Relaxed structures from a DFT study of interstitial Cr in Si3N4 (P63/m)

They can include metastable forms and reference structures, such as a clean host or a free molecule. Learned potentials proposed many of the starting structures, and made any amorphous part.

A periodic cell (CrN48Si36, charge -3, atomic moments summing to 1 μB), relaxed in r2SCAN:
85
Lattice="3.8028 -6.5866 5.8122 -7.6055 0 5.8122 -3.8028 -6.5866 -5.8122" pbc="T T T"
N -7.232 -6.577 -2.188
N -2.468 -4.617 -2.166
N -2.832 -8.713 -2.15
Si -5.965 -7.878 -2.122
Cr -4.351 -6.077 -2.043
Si -6.243 -5.594 -0.922
N -0.998 -10.959 -0.728
Si -3.638 -9.252 -0.681
N -1.417 -6.761 -0.715
Si -1.599 -5.026 -0.708
N -4.781 -4.346 -0.683
N -1.368 -1.961 -0.713
N -5.248 -8.711 -0.626
N -9.209 -6.784 -0.63
Si -0.189 -10.425 0.712
N -2.784 -8.723 0.74
N 0.032 -8.707 0.688
Si -1.379 -7.718 0.736
N -6.26 -6.401 0.741
N -7.648 -8.769 0.779
Si -6.038 -8.113 0.76
Si -9.036 -7.733 0.758
N -2.416 -4.599 0.756
Si -4.012 -3.885 0.758
N -3.818 -2.163 0.75
Si -2.218 -1.495 0.759
N -1.033 -10.792 2.11
Si -5.37 -11.653 2.182
N -3.784 -10.974 2.175
Si -3.581 -9.286 2.192
N -5.171 -8.546 2.22
N -9.056 -6.771 2.215
N -1.407 -6.775 2.185
Si -6.236 -5.437 2.153
Si 1.4 -5.41 2.215
Si -9.202 -5.033 2.188
Si -1.586 -5.05 2.205
N -7.607 -4.372 2.217
N -4.812 -4.448 2.196
N 0.011 -4.394 2.222
Si 0.162 -2.67 2.197
Si -7.344 -2.647 2.23
N -1.416 -2.044 2.169
Si -2.366 -12.111 2.424
N -6.209 -11.172 3.645
Si -7.79 -10.491 3.639
Si -0.288 -10.388 3.623
N -7.609 -8.763 3.648
N -2.77 -8.757 3.649
N 0.021 -8.693 3.639
Si -1.391 -7.705 3.648
Si -4.936 -1.013 3.646
Si -6.003 -8.089 3.656
Si 1.622 -8.06 3.657
Si -8.997 -7.73 3.654
N -6.214 -6.369 3.651
N 1.452 -6.343 3.669
N -2.43 -4.672 3.651
Si -4.005 -3.932 3.651
N -3.756 -2.288 3.671
N -6.517 -2.156 3.656
Si -5.379 -11.654 5.108
N -3.793 -10.992 5.112
Si -3.574 -9.309 5.102
N -5.147 -8.528 5.103
N -1.429 -6.773 5.096
Si -6.233 -5.416 5.1
Si -1.581 -5.039 5.11
N -7.608 -4.368 5.106
N -4.814 -4.445 5.112
N 0.024 -4.39 5.101
Si -7.361 -2.635 5.076
Si 1.412 -5.416 5.161
N -2.78 -8.797 6.542
Si -1.419 -7.731 6.547
Si -4.012 -3.896 6.544
N -6.211 -11.13 6.553
Si -5.977 -8.072 6.554
N -6.187 -6.352 6.568
N 1.426 -6.367 6.58
N -2.429 -4.582 6.551
N -6.595 -2.212 6.58
N -1.616 -6.783 7.931
N -5.15 -8.522 8.014
N -4.807 -4.398 8.008

A periodic cell (CrN48Si36, charge +1, atomic moments summing to 4 μB), relaxed in r2SCAN:
85
Lattice="3.8028 -6.5866 5.8122 -7.6055 0 5.8122 -3.8028 -6.5866 -5.8122" pbc="T T T"
N -2.806 -8.788 -2.191
N -6.205 -6.424 -2.194
N -2.459 -4.662 -2.195
Si -3.617 -9.303 -0.75
Si -6.246 -5.465 -0.752
Si -1.607 -5.106 -0.753
N -1.043 -11.027 -0.743
N -5.209 -8.607 -0.742
N -9.027 -6.831 -0.743
N -1.414 -6.832 -0.743
N -4.849 -4.433 -0.744
N -1.401 -2.016 -0.743
Si -0.226 -10.548 0.708
N -7.647 -8.829 0.71
N -2.815 -8.762 0.718
N 0.003 -8.834 0.709
Si -6.067 -8.182 0.703
Si -9.021 -7.777 0.708
Si -1.347 -7.791 0.701
N -6.18 -6.426 0.717
N -2.476 -4.685 0.716
Si -4.05 -3.898 0.699
N -3.822 -2.206 0.709
Si -2.222 -1.547 0.708
Cr -3.811 -6.625 1.255
Si -2.434 -12.065 2.164
N -3.823 -11.035 2.166
N -1.047 -11.025 2.16
Si -3.603 -9.339 2.178
N -5.183 -8.58 2.163
N -9.024 -6.83 2.161
N -1.45 -6.821 2.157
Si -6.284 -5.457 2.178
Si 1.371 -5.471 2.169
Si -9.23 -5.109 2.162
Si -1.583 -5.072 2.18
N -4.837 -4.467 2.158
N -7.644 -4.418 2.165
N -0.004 -4.418 2.166
Si -7.416 -2.702 2.167
Si 0.193 -2.699 2.165
N -1.401 -2.018 2.162
N -6.247 -11.236 3.62
Si -7.833 -10.539 3.619
Si -0.234 -10.529 3.609
N -7.622 -8.823 3.613
N -2.8 -8.806 3.617
N -0.019 -8.815 3.611
Si -6.038 -8.142 3.629
Si 1.573 -8.14 3.617
Si -9 -7.781 3.61
Si -1.399 -7.78 3.623
N -6.226 -6.416 3.618
N 1.384 -6.417 3.619
N -2.444 -4.647 3.62
Si -4.034 -3.947 3.625
N -6.605 -2.22 3.62
N -3.828 -2.235 3.613
Si -2.236 -1.563 3.611
Si -5.209 -1.193 3.618
Si -5.415 -11.696 5.071
N -3.823 -11.02 5.076
Si -3.608 -9.304 5.075
N -5.188 -8.591 5.07
N -1.438 -6.826 5.068
Si -6.25 -5.469 5.077
Si 1.365 -5.468 5.07
Si -1.61 -5.101 5.078
N -4.842 -4.457 5.07
N -7.63 -4.426 5.077
N -0.017 -4.428 5.078
Si -7.418 -2.709 5.071
N -6.255 -11.252 6.521
N -2.798 -8.807 6.525
Si -6.018 -8.141 6.524
Si -1.411 -7.765 6.525
N -6.227 -6.419 6.527
N 1.399 -6.416 6.522
N -2.446 -4.643 6.527
Si -4.04 -3.961 6.526
N -6.616 -2.206 6.524
N -5.194 -8.589 7.978
N -1.438 -6.83 7.98
Si -1.62 -5.112 7.98
N -4.837 -4.453 7.98

A periodic cell (CrN48Si36, charge +1, atomic moments summing to 4 μB), relaxed in r2SCAN:
85
Lattice="3.8028 -6.5866 5.8122 -7.6055 0 5.8122 -3.8028 -6.5866 -5.8122" pbc="T T T"
N -2.783 -8.769 -2.179
N -6.209 -6.387 -2.18
N -2.432 -4.607 -2.178
N -1.031 -10.991 -0.731
Si -3.596 -9.261 -0.726
N -5.179 -8.56 -0.726
N -9.01 -6.792 -0.73
N -1.42 -6.79 -0.724
Si -6.227 -5.437 -0.728
Si -1.6 -5.069 -0.727
N -4.829 -4.418 -0.725
N -1.385 -1.983 -0.732
Si -0.218 -10.498 0.73
N -7.61 -8.781 0.722
N -2.789 -8.77 0.727
N -0.008 -8.784 0.722
Si -6.018 -8.106 0.722
Si -8.989 -7.743 0.731
Si -1.391 -7.744 0.724
N -6.206 -6.383 0.724
N -2.43 -4.613 0.725
Si -4.017 -3.917 0.724
N -3.807 -2.199 0.722
Si -2.218 -1.525 0.729
Si -2.424 -12.025 2.181
Si -5.386 -11.648 2.16
N -3.805 -10.981 2.18
N -1.024 -11.009 2.176
Si -3.6 -9.262 2.176
N -5.189 -8.571 2.175
N -9.03 -6.789 2.178
N -1.406 -6.794 2.176
Si -6.227 -5.434 2.174
Si 1.363 -5.426 2.159
Si -9.208 -5.068 2.182
Si -1.599 -5.071 2.175
N -7.612 -4.397 2.18
N -4.833 -4.404 2.176
N -0.006 -4.391 2.181
Si -7.4 -2.694 2.16
Si 0.209 -2.673 2.181
N -1.372 -1.969 2.176
N -6.276 -11.256 3.628
Si -0.225 -10.515 3.633
Si -7.843 -10.444 3.629
N -7.608 -8.756 3.628
N -2.799 -8.76 3.628
N -0.031 -8.795 3.628
Si 1.549 -8.155 3.628
Si -6.009 -8.097 3.625
Si -9.001 -7.728 3.634
Si -1.403 -7.742 3.625
N -6.193 -6.379 3.625
N 1.469 -6.392 3.627
N -2.433 -4.628 3.627
Si -4.012 -3.928 3.626
N -3.786 -2.213 3.628
N -6.615 -2.12 3.628
Si -2.198 -1.523 3.632
Si -5.13 -1.166 3.631
Si -5.387 -11.648 5.098
N -3.806 -10.979 5.08
Si -3.599 -9.261 5.078
N -5.189 -8.57 5.078
N -1.406 -6.795 5.079
Si -6.224 -5.435 5.076
Si 1.362 -5.426 5.096
Si -1.6 -5.072 5.079
N -7.607 -4.397 5.08
N -4.831 -4.404 5.079
N -0.01 -4.394 5.08
Si -7.4 -2.692 5.097
N -6.238 -11.204 6.537
N -2.792 -8.759 6.533
Si -6.026 -8.111 6.525
Si -1.382 -7.748 6.527
N -6.195 -6.385 6.531
N 1.406 -6.385 6.535
N -2.437 -4.621 6.534
Si -4.017 -3.906 6.526
N -6.591 -2.176 6.536
N -5.187 -8.568 7.985
N -1.406 -6.795 7.988
N -4.831 -4.404 7.986
Cr -3.807 -6.589 9.428

A periodic cell (CrN48Si36, charge +3, net moment 3 μB), relaxed in HSE06:
85
Lattice="3.8028 -6.5866 5.8122 -7.6055 0 5.8122 -3.8028 -6.5866 -5.8122" pbc="T T T"
N -2.754 -8.792 -2.182
N -6.237 -6.396 -2.182
N -2.418 -4.577 -2.183
N -1.007 -10.988 -0.708
Si -3.58 -9.268 -0.729
N -5.173 -8.576 -0.726
N -9.009 -6.811 -0.707
N -1.397 -6.78 -0.726
Si -6.235 -5.442 -0.729
Si -1.593 -5.056 -0.73
N -4.839 -4.41 -0.727
N -1.391 -1.968 -0.707
N -7.612 -8.81 0.746
N -2.766 -8.768 0.72
N 0.025 -8.776 0.745
Si -6.012 -8.122 0.723
Si -1.371 -7.735 0.722
N -6.209 -6.397 0.719
N -2.433 -4.6 0.719
Si -4.025 -3.909 0.722
N -3.822 -2.18 0.746
Si -0.201 -10.487 0.75
Si -8.98 -7.759 0.751
Si -2.228 -1.52 0.751
Si -5.362 -11.6 2.14
Si 1.316 -5.434 2.14
Si -7.363 -2.732 2.14
Si -2.4 -12.024 2.191
N -3.791 -10.984 2.183
N -1.012 -11.003 2.186
Si -3.581 -9.256 2.163
N -5.187 -8.601 2.176
N -9.02 -6.799 2.187
N -1.368 -6.782 2.175
Si -6.224 -5.447 2.163
Si -9.211 -5.086 2.19
Si -1.604 -5.062 2.163
N -7.615 -4.401 2.183
N -4.851 -4.385 2.175
N -0.002 -4.38 2.183
Si 0.203 -2.655 2.191
N -1.376 -1.965 2.186
N -6.353 -11.402 3.615
Si -0.222 -10.508 3.641
N -7.596 -8.776 3.622
N -2.791 -8.761 3.619
N -0.012 -8.78 3.621
Si -6 -8.091 3.615
Si -8.988 -7.73 3.642
Si -1.403 -7.74 3.615
N -6.191 -6.378 3.618
N 1.64 -6.391 3.614
N -2.426 -4.625 3.618
Si -4.005 -3.935 3.615
N -3.8 -2.211 3.622
N -6.696 -1.972 3.614
Si -2.199 -1.528 3.642
Si -7.848 -10.445 3.664
Si 1.559 -8.164 3.664
Si -5.119 -1.157 3.665
Si -5.393 -11.683 5.116
N -3.828 -10.988 5.059
Si -3.602 -9.277 5.055
N -5.185 -8.571 5.071
N -1.395 -6.795 5.071
Si -6.231 -5.418 5.054
Si 1.404 -5.419 5.115
Si -1.575 -5.071 5.054
N -7.6 -4.367 5.058
N -4.827 -4.401 5.071
N 0.02 -4.41 5.059
Si -7.42 -2.663 5.115
N -6.223 -11.193 6.546
N -2.795 -8.776 6.513
Si -6.015 -8.081 6.5
Si -1.404 -7.758 6.501
N -6.202 -6.367 6.512
N 1.395 -6.382 6.546
N -2.411 -4.622 6.512
Si -3.989 -3.927 6.501
N -6.582 -2.19 6.546
N -5.056 -8.362 8.002
N -1.638 -6.787 8.003
N -4.713 -4.618 8.002
Cr -3.803 -6.589 8.712

A periodic cell (CrN48Si36, charge +2, net moment 4 μB), relaxed in HSE06:
85
Lattice="3.8028 -6.5866 5.8122 -7.6055 0 5.8122 -3.8028 -6.5866 -5.8122" pbc="T T T"
N -2.764 -8.783 -2.18
N -6.218 -6.389 -2.185
N -2.423 -4.591 -2.184
N -1.021 -10.97 -0.718
Si -3.582 -9.269 -0.728
N -5.167 -8.568 -0.727
N -9.032 -6.811 -0.724
N -1.411 -6.788 -0.723
Si -6.234 -5.437 -0.733
Si -1.598 -5.065 -0.727
N -4.838 -4.404 -0.732
N -1.369 -1.97 -0.72
Si -0.204 -10.483 0.738
N -7.604 -8.78 0.724
N -2.768 -8.774 0.724
N 0.027 -8.772 0.747
Si -6.007 -8.112 0.72
Si -8.988 -7.752 0.74
Si -1.372 -7.74 0.726
N -6.195 -6.389 0.716
N -2.438 -4.609 0.72
Si -4.024 -3.908 0.721
N -3.809 -2.183 0.736
Si -2.212 -1.52 0.738
Si 1.334 -5.403 2.147
Si -2.404 -12.023 2.183
Si -5.376 -11.614 2.15
N -3.798 -10.987 2.18
N -1.015 -10.995 2.18
Si -3.584 -9.261 2.169
N -5.183 -8.587 2.177
N -9.034 -6.8 2.182
N -1.388 -6.788 2.178
Si -6.218 -5.449 2.165
Si -9.213 -5.087 2.181
Si -1.611 -5.067 2.169
N -7.616 -4.422 2.173
N -4.842 -4.394 2.172
N -0.02 -4.383 2.185
Si -7.349 -2.75 2.164
Si 0.208 -2.664 2.186
N -1.368 -1.96 2.18
N -6.347 -11.345 3.608
Si -0.219 -10.503 3.636
Si -7.862 -10.427 3.64
N -7.595 -8.755 3.631
N -2.788 -8.768 3.625
N -0.005 -8.776 3.625
Si -5.998 -8.09 3.623
Si -8.993 -7.728 3.639
Si -1.399 -7.741 3.622
N -6.177 -6.377 3.623
N 1.601 -6.377 3.609
N -2.435 -4.63 3.624
Si -4.01 -3.926 3.619
N -6.594 -2.159 3.635
N -3.782 -2.208 3.619
Si -2.192 -1.524 3.635
Si 1.573 -8.15 3.655
Si -5.137 -1.188 3.658
Si -5.408 -11.677 5.095
N -3.83 -10.992 5.058
Si -3.598 -9.281 5.067
N -5.178 -8.566 5.079
N -1.407 -6.798 5.081
Si -6.223 -5.425 5.065
Si 1.397 -5.417 5.101
Si -1.591 -5.071 5.067
N -7.607 -4.397 5.08
N -4.829 -4.397 5.073
N 0.006 -4.408 5.068
Si -7.395 -2.695 5.105
N -6.231 -11.198 6.538
N -2.782 -8.794 6.523
Si -6 -8.087 6.522
Si -1.397 -7.76 6.516
N -6.179 -6.367 6.528
N 1.407 -6.38 6.536
N -2.434 -4.621 6.525
Si -4.014 -3.896 6.511
N -6.58 -2.193 6.544
N -5.062 -8.419 8.009
N -1.601 -6.801 8.008
N -4.814 -4.431 7.982
Cr -3.803 -6.589 8.715

A periodic cell (CrN48Si36, charge +1, net moment 5 μB), relaxed in HSE06:
85
Lattice="3.8028 -6.5866 5.8122 -7.6055 0 5.8122 -3.8028 -6.5866 -5.8122" pbc="T T T"
N -2.79 -8.748 -2.183
N -6.195 -6.382 -2.185
N -2.442 -4.614 -2.183
N -1.027 -10.992 -0.733
Si -3.597 -9.26 -0.738
N -5.184 -8.556 -0.731
N -9.02 -6.786 -0.732
N -1.413 -6.787 -0.732
Si -6.234 -5.426 -0.739
Si -1.595 -5.06 -0.738
N -4.83 -4.405 -0.732
N -1.382 -1.969 -0.733
Si -0.221 -10.496 0.72
N -7.616 -8.782 0.724
N -2.786 -8.76 0.723
N -0.001 -8.778 0.725
Si -6.035 -8.113 0.708
Si -8.994 -7.732 0.72
Si -1.371 -7.744 0.708
N -6.207 -6.378 0.721
N -2.432 -4.605 0.722
Si -4.02 -3.888 0.707
N -3.812 -2.184 0.724
Si -2.213 -1.517 0.719
Cr -3.809 -6.583 2.145
Si -2.421 -12.029 2.172
Si -5.411 -11.661 2.178
N -3.813 -11.002 2.176
N -1.034 -10.987 2.173
Si -3.575 -9.313 2.176
N -5.144 -8.505 2.176
N -9.013 -6.782 2.173
N -1.478 -6.776 2.176
Si -6.292 -5.419 2.174
Si 1.391 -5.43 2.178
Si -9.222 -5.06 2.173
Si -1.56 -5.012 2.176
N -4.806 -4.466 2.174
N -7.636 -4.369 2.176
N 0.021 -4.374 2.176
Si -7.407 -2.655 2.179
Si 0.215 -2.655 2.173
N -1.382 -1.977 2.173
N -6.232 -11.189 3.629
Si -7.822 -10.499 3.629
Si -0.221 -10.494 3.623
N -7.614 -8.782 3.623
N -2.786 -8.767 3.63
N -0.003 -8.777 3.624
Si -6.034 -8.108 3.643
Si 1.589 -8.1 3.629
Si -8.992 -7.733 3.623
Si -1.375 -7.744 3.643
N -6.214 -6.376 3.628
N 1.392 -6.378 3.628
N -2.427 -4.6 3.63
Si -4.019 -3.893 3.642
N -6.587 -2.179 3.629
N -3.811 -2.188 3.623
Si -2.215 -1.519 3.624
Si -5.194 -1.148 3.63
Si -5.403 -11.649 5.082
N -3.81 -10.976 5.083
Si -3.598 -9.264 5.089
N -5.179 -8.548 5.083
N -1.423 -6.785 5.083
Si -6.237 -5.423 5.088
Si 1.377 -5.429 5.081
Si -1.591 -5.057 5.089
N -7.613 -4.384 5.082
N -4.824 -4.413 5.082
N -0.002 -4.386 5.083
Si -7.401 -2.668 5.081
N -6.244 -11.198 6.531
N -2.786 -8.767 6.538
Si -6.016 -8.098 6.536
Si -1.393 -7.734 6.537
N -6.212 -6.375 6.536
N 1.408 -6.382 6.531
N -2.428 -4.602 6.537
Si -4.019 -3.912 6.538
N -6.591 -2.165 6.531
N -5.183 -8.541 7.987
N -1.428 -6.793 7.989
N -4.818 -4.414 7.988

A periodic cell (CrN48Si36, net moment 4 μB), relaxed in HSE06:
85
Lattice="3.8028 -6.5866 5.8122 -7.6055 0 5.8122 -3.8028 -6.5866 -5.8122" pbc="T T T"
N -2.74 -8.73 -2.188
N -6.147 -6.367 -2.18
N -2.398 -4.602 -2.195
N -1.217 -6.748 -0.862
Si -1.529 -5.066 -0.765
N -0.994 -10.952 -0.728
Si -3.548 -9.267 -0.742
N -5.145 -8.557 -0.736
N -8.977 -6.766 -0.738
Si -6.198 -5.413 -0.734
N -4.787 -4.395 -0.724
N -1.343 -1.964 -0.721
Si -0.197 -10.42 0.723
N -7.583 -8.772 0.709
N -2.792 -8.741 0.725
N -0.014 -8.706 0.728
Si -5.993 -8.131 0.724
Si -8.958 -7.723 0.699
Si -1.398 -7.569 0.726
Cr -3.604 -6.628 0.748
N -6.11 -6.377 0.725
N -2.421 -4.687 0.727
Si -3.983 -3.867 0.728
N -3.763 -2.167 0.74
Si -2.17 -1.493 0.725
N -8.975 -6.774 2.127
Si -2.377 -12.001 2.18
Si -5.363 -11.638 2.187
N -3.767 -10.978 2.196
N -0.993 -10.958 2.178
Si -3.548 -9.268 2.192
N -5.139 -8.555 2.182
Si -6.194 -5.414 2.188
Si 1.413 -5.417 2.184
Si -9.175 -5.051 2.162
Si -1.526 -5.059 2.219
N -7.576 -4.382 2.179
N -4.787 -4.386 2.18
N 0.045 -4.354 2.175
Si -7.373 -2.662 2.183
Si 0.254 -2.645 2.175
N -1.343 -1.961 2.175
N -1.224 -6.746 2.317
N -6.2 -11.19 3.634
Si -7.782 -10.483 3.628
Si -0.173 -10.479 3.629
N -7.552 -8.779 3.593
N -2.745 -8.743 3.646
Si -5.973 -8.094 3.637
Si 1.631 -8.091 3.636
Si -8.915 -7.726 3.579
N -6.125 -6.366 3.627
N 1.483 -6.364 3.64
N -2.393 -4.585 3.648
Si -3.978 -3.889 3.642
N -6.559 -2.155 3.63
N -3.775 -2.174 3.631
Si -2.18 -1.51 3.625
Si -5.157 -1.135 3.633
N 0.049 -8.778 3.672
Si -1.318 -7.73 3.686
Si -5.373 -11.626 5.089
N -3.773 -10.963 5.096
Si -3.562 -9.241 5.095
N -5.152 -8.545 5.096
N -1.387 -6.781 5.135
Si -6.193 -5.419 5.085
Si 1.43 -5.415 5.085
Si -1.557 -5.059 5.097
N -7.563 -4.36 5.086
N -4.788 -4.394 5.086
N 0.036 -4.392 5.074
Si -7.359 -2.652 5.085
N -6.215 -11.155 6.533
Si -6.011 -8.086 6.542
N -6.151 -6.356 6.54
N 1.46 -6.359 6.54
N -2.389 -4.589 6.547
Si -3.984 -3.904 6.541
N -6.555 -2.149 6.53
N -2.749 -8.759 6.551
Si -1.356 -7.726 6.565
N -5.157 -8.548 7.989
N -1.38 -6.774 8.004
N -4.79 -4.396 7.991

A periodic cell (CrN48Si36, charge -1, net moment 3 μB), relaxed in HSE06:
85
Lattice="3.8028 -6.5866 5.8122 -7.6055 0 5.8122 -3.8028 -6.5866 -5.8122" pbc="T T T"
N -2.79 -8.769 -2.183
N -6.215 -6.391 -2.176
N -2.438 -4.604 -2.24
N -1.418 -6.766 -0.758
Si -1.501 -5.013 -0.832
N -4.83 -4.407 -0.755
N -1.348 -1.902 -0.765
N -1.037 -11.015 -0.728
Si -3.599 -9.272 -0.732
N -5.168 -8.532 -0.714
N -9.027 -6.799 -0.728
Si -6.211 -5.418 -0.732
N -2.113 -4.238 0.502
Si -0.24 -10.489 0.716
N -7.601 -8.793 0.743
N -2.783 -8.773 0.718
N -0.024 -8.766 0.711
Si -6.022 -8.092 0.723
Si -8.99 -7.758 0.718
Si -1.402 -7.71 0.703
N -6.231 -6.365 0.745
Si -2.249 -1.621 0.715
Si -3.866 -4.214 0.766
N -3.822 -2.314 0.76
Cr -3.756 -6.242 2.072
Si -9.248 -5.069 2.136
Si -1.747 -4.927 2.105
N -7.678 -4.374 2.144
Si -2.422 -12.052 2.173
Si -5.389 -11.688 2.194
N -3.804 -11 2.192
N -1.035 -10.999 2.163
Si -3.577 -9.298 2.178
N -5.147 -8.517 2.18
N -9.026 -6.796 2.161
N -1.556 -6.762 2.155
Si -6.329 -5.417 2.22
Si 1.327 -5.413 2.181
N -0.039 -4.385 2.196
Si -7.415 -2.662 2.169
Si 0.192 -2.685 2.173
N -1.373 -1.95 2.191
N -4.928 -4.434 2.319
N -6.241 -11.215 3.63
Si -7.836 -10.521 3.637
Si -0.228 -10.489 3.633
N -7.62 -8.803 3.624
N -2.79 -8.771 3.633
N -0.015 -8.762 3.603
Si -6.034 -8.127 3.64
Si 1.579 -8.087 3.622
Si -8.999 -7.743 3.619
Si -1.399 -7.719 3.625
N 1.366 -6.369 3.624
N -6.599 -2.15 3.611
Si -2.216 -1.525 3.637
Si -5.186 -1.159 3.624
N -6.244 -6.415 3.651
N -2.383 -4.512 3.746
Si -4.003 -3.902 3.682
N -3.812 -2.188 3.664
N -7.512 -4.375 4.957
Si -5.403 -11.661 5.077
N -3.816 -10.985 5.079
Si -3.596 -9.272 5.09
N -5.189 -8.561 5.086
N -1.409 -6.807 5.101
Si 1.367 -5.463 5.103
Si -6.188 -5.432 5.084
Si -1.577 -5.07 5.132
N -4.784 -4.439 5.135
N 0.012 -4.397 5.128
Si -7.397 -2.657 5.065
N -6.266 -11.205 6.503
N -2.81 -8.757 6.535
Si -6.033 -8.096 6.535
Si -1.345 -7.817 6.539
N -6.23 -6.375 6.542
N 1.384 -6.435 6.542
N -6.591 -2.184 6.532
N -2.417 -4.621 6.588
Si -4.001 -3.929 6.571
N -5.194 -8.535 7.98
N -1.395 -6.817 7.982
N -4.842 -4.423 8.004

A periodic cell (CrN48Si36, charge -2, net moment 4 μB), relaxed in HSE06:
85
Lattice="3.8028 -6.5866 5.8122 -7.6055 0 5.8122 -3.8028 -6.5866 -5.8122" pbc="T T T"
N -2.359 -4.522 -2.252
N -2.694 -8.725 -2.159
N -6.156 -6.367 -2.158
N -0.81 -6.796 -0.901
N -0.977 -10.983 -0.732
Si -3.513 -9.263 -0.708
N -5.148 -8.603 -0.728
N -8.981 -6.783 -0.732
Si -6.189 -5.392 -0.728
Si -1.771 -5.289 -0.706
N -4.765 -4.372 -0.697
N -1.334 -1.92 -0.715
Cr -3.706 -6.361 0.173
Si -1.548 -7.507 0.636
Si -0.212 -10.404 0.735
N -7.575 -8.781 0.702
N -0.028 -8.711 0.748
Si -5.971 -8.141 0.731
Si -8.963 -7.742 0.708
N -6.078 -6.377 0.718
N -3.784 -2.105 0.745
Si -2.163 -1.502 0.739
N -2.656 -8.972 0.754
Si -3.95 -3.805 0.784
N -2.336 -4.346 0.874
N -8.956 -6.783 2.131
Si -2.372 -12.009 2.191
Si -5.373 -11.654 2.198
N -3.78 -11.011 2.226
N -0.986 -10.987 2.196
Si -3.52 -9.302 2.183
N -5.108 -8.577 2.17
Si -6.164 -5.409 2.185
Si 1.404 -5.421 2.192
Si -9.166 -5.044 2.164
Si -1.549 -4.996 2.237
N -7.557 -4.394 2.153
N -4.812 -4.332 2.198
N 0.058 -4.341 2.241
Si -7.38 -2.671 2.19
Si 0.271 -2.635 2.206
N -1.308 -1.899 2.204
N -1.296 -6.713 2.264
N -7.504 -8.83 3.53
N -6.197 -11.222 3.644
Si -7.772 -10.511 3.627
Si -0.14 -10.479 3.626
N -2.746 -8.753 3.646
Si -5.947 -8.099 3.623
Si 1.628 -8.097 3.641
Si -8.834 -7.74 3.592
Si -1.333 -7.708 3.637
N -6.044 -6.371 3.594
N 1.465 -6.368 3.648
N -3.778 -2.175 3.64
Si -2.178 -1.513 3.645
Si -5.177 -1.158 3.64
N 0.034 -8.76 3.667
N -2.414 -4.577 3.696
Si -4.007 -3.898 3.674
N -6.574 -2.184 3.651
Si -5.375 -11.641 5.099
N -3.774 -10.961 5.1
Si -3.57 -9.235 5.095
N -5.156 -8.545 5.099
N -1.41 -6.772 5.111
Si -6.326 -5.463 5.082
Si 1.427 -5.417 5.094
Si -1.564 -5.047 5.111
N -7.674 -4.407 5.108
N -4.855 -4.403 5.099
N 0.032 -4.397 5.087
Si -7.403 -2.729 5.103
N -6.219 -11.174 6.525
Si -6.047 -8.088 6.548
Si -1.381 -7.706 6.549
Si -4.013 -3.92 6.534
N -6.559 -2.171 6.537
N -2.762 -8.751 6.551
N -6.129 -6.359 6.564
N 1.456 -6.359 6.551
N -2.407 -4.604 6.564
N -5.149 -8.535 7.99
N -1.418 -6.789 8.01
N -4.787 -4.414 7.998

A periodic cell (CrN48Si36, charge -3, net moment 1 μB), relaxed in HSE06:
85
Lattice="3.8028 -6.5866 5.8122 -7.6055 0 5.8122 -3.8028 -6.5866 -5.8122" pbc="T T T"
N -2.803 -8.77 -2.185
N -6.17 -6.349 -2.153
N -2.635 -4.622 -2.183
N -1.079 -11.015 -0.73
Si -3.618 -9.258 -0.739
N -5.212 -8.594 -0.747
N -9.04 -6.793 -0.717
N -1.473 -6.766 -0.737
Si -6.207 -5.424 -0.651
Si -1.718 -5.008 -0.747
N -4.903 -4.298 -0.709
N -1.411 -1.892 -0.729
Si -0.287 -10.466 0.709
N -0.058 -8.751 0.739
N -7.625 -8.724 0.732
N -2.834 -8.748 0.728
Si -6.008 -8.111 0.741
Si -9.026 -7.727 0.739
Si -1.432 -7.715 0.717
N -5.928 -6.394 0.731
N -2.514 -4.597 0.737
Si -4.063 -3.838 0.733
N -3.837 -2.132 0.707
Si -2.239 -1.484 0.72
N -0.014 -4.4 2.135
Si -2.462 -12.001 2.198
Si -5.432 -11.651 2.188
N -3.844 -10.99 2.197
N -1.114 -10.93 2.16
Si -3.666 -9.263 2.19
N -5.277 -8.708 2.157
N -9.077 -6.775 2.193
N -1.472 -6.766 2.173
Si -9.331 -5.021 2.191
Si -1.625 -5.036 2.16
N -7.782 -4.389 2.208
N -4.819 -4.267 2.182
Si -7.457 -2.748 2.201
Si 0.196 -2.677 2.17
N -1.395 -1.95 2.169
Si -5.687 -5.771 2.429
N -6.279 -11.299 3.644
Si -7.839 -10.561 3.634
Si -0.338 -10.417 3.629
N -7.619 -8.907 3.647
N -2.811 -8.833 3.641
N -0.074 -8.714 3.63
Si 1.542 -8.079 3.625
Si -6.053 -7.918 3.638
Si -8.91 -7.803 3.634
Si -1.488 -7.712 3.63
N -4.64 -6.598 3.635
N 1.367 -6.35 3.603
Cr -7.543 -5.865 3.631
N -2.396 -4.526 3.623
Si -3.997 -3.848 3.636
N -6.629 -2.167 3.631
N -3.813 -2.13 3.624
Si -2.219 -1.49 3.634
Si -5.235 -1.151 3.635
Si -5.685 -5.774 4.841
N -7.789 -4.354 5.034
Si -5.434 -11.655 5.108
N -3.829 -11.022 5.12
Si -3.667 -9.289 5.099
N -5.285 -8.728 5.115
N -1.483 -6.769 5.086
Si 1.332 -5.431 5.073
Si -1.636 -5.04 5.085
N -0.035 -4.389 5.099
N -4.782 -4.288 5.105
Si -7.45 -2.722 5.066
N -6.355 -11.24 6.521
N -2.852 -8.757 6.548
Si -6.032 -8.132 6.532
Si -1.456 -7.734 6.536
N -5.987 -6.408 6.521
N -2.456 -4.611 6.549
N -6.628 -2.163 6.528
N 1.37 -6.354 6.551
Si -4.02 -3.852 6.552
Si -6.213 -5.436 7.911
N -5.24 -8.569 8.017
N -1.452 -6.79 7.987
N -4.838 -4.401 7.977
